Relaxed structures: Ba2BiTaO6

Hydrostatic pressure was applied to Ba2BiTaO6. The atoms and the lattice relaxed at each pressure.

Ba2BiTaO6 (R-3), at 5 GPa, relaxed in r2SCAN:
{"group": "R-3", "cell": {"a": 6.035, "c": 14.5}, "sites": [["Ba", "6c", 0, 0, 0.2509], ["Bi", "3a", 0, 0, 0], ["O", "18f", 0.0295, 0.4584, 0.245], ["Ta", "3b", 0, 0, 0.5]]}

Ba2BiTaO6 (R-3), at 5 GPa, relaxed in PBEsol:
{"group": "R-3", "cell": {"a": 6.015, "c": 14.36}, "sites": [["Ba", "6c", 0, 0, 0.2513], ["Bi", "3a", 0, 0, 0], ["O", "18f", 0.0305, 0.4519, 0.2456], ["Ta", "3b", 0, 0, 0.5]]}

Ba2BiTaO6 (R-3), at 10 GPa, relaxed in r2SCAN:
{"group": "R-3", "cell": {"a": 5.987, "c": 14.303}, "sites": [["Ba", "6c", 0, 0, 0.2506], ["Bi", "3a", 0, 0, 0], ["O", "18f", 0.0294, 0.4555, 0.2455], ["Ta", "3b", 0, 0, 0.5]]}

Ba2BiTaO6 (R-3), at 10 GPa, relaxed in PBEsol:
{"group": "R-3", "cell": {"a": 5.968, "c": 14.149}, "sites": [["Ba", "6c", 0, 0, 0.2509], ["Bi", "3a", 0, 0, 0], ["O", "18f", 0.0304, 0.4492, 0.2461], ["Ta", "3b", 0, 0, 0.5]]}

Ba2BiTaO6 (R-3), at 15 GPa, relaxed in r2SCAN:
{"group": "R-3", "cell": {"a": 5.945, "c": 14.118}, "sites": [["Ba", "6c", 0, 0, 0.2503], ["Bi", "3a", 0, 0, 0], ["O", "18f", 0.0293, 0.4529, 0.246], ["Ta", "3b", 0, 0, 0.5]]}

Ba2BiTaO6 (R-3), at 15 GPa, relaxed in PBEsol:
{"group": "R-3", "cell": {"a": 5.928, "c": 13.952}, "sites": [["Ba", "6c", 0, 0, 0.2504], ["Bi", "3a", 0, 0, 0], ["O", "18f", 0.0305, 0.4468, 0.2467], ["Ta", "3b", 0, 0, 0.5]]}

Ba2BiTaO6 (R-3), at 20 GPa, relaxed in r2SCAN:
{"group": "R-3", "cell": {"a": 5.91, "c": 13.944}, "sites": [["Ba", "6c", 0, 0, 0.25], ["Bi", "3a", 0, 0, 0], ["O", "18f", 0.0295, 0.4505, 0.2465], ["Ta", "3b", 0, 0, 0.5]]}

Ba2BiTaO6 (R-3), at 20 GPa, relaxed in PBEsol:
{"group": "R-3", "cell": {"a": 5.895, "c": 13.766}, "sites": [["Ba", "6c", 0, 0, 0.2499], ["Bi", "3a", 0, 0, 0], ["O", "18f", 0.0307, 0.4447, 0.2473], ["Ta", "3b", 0, 0, 0.5]]}
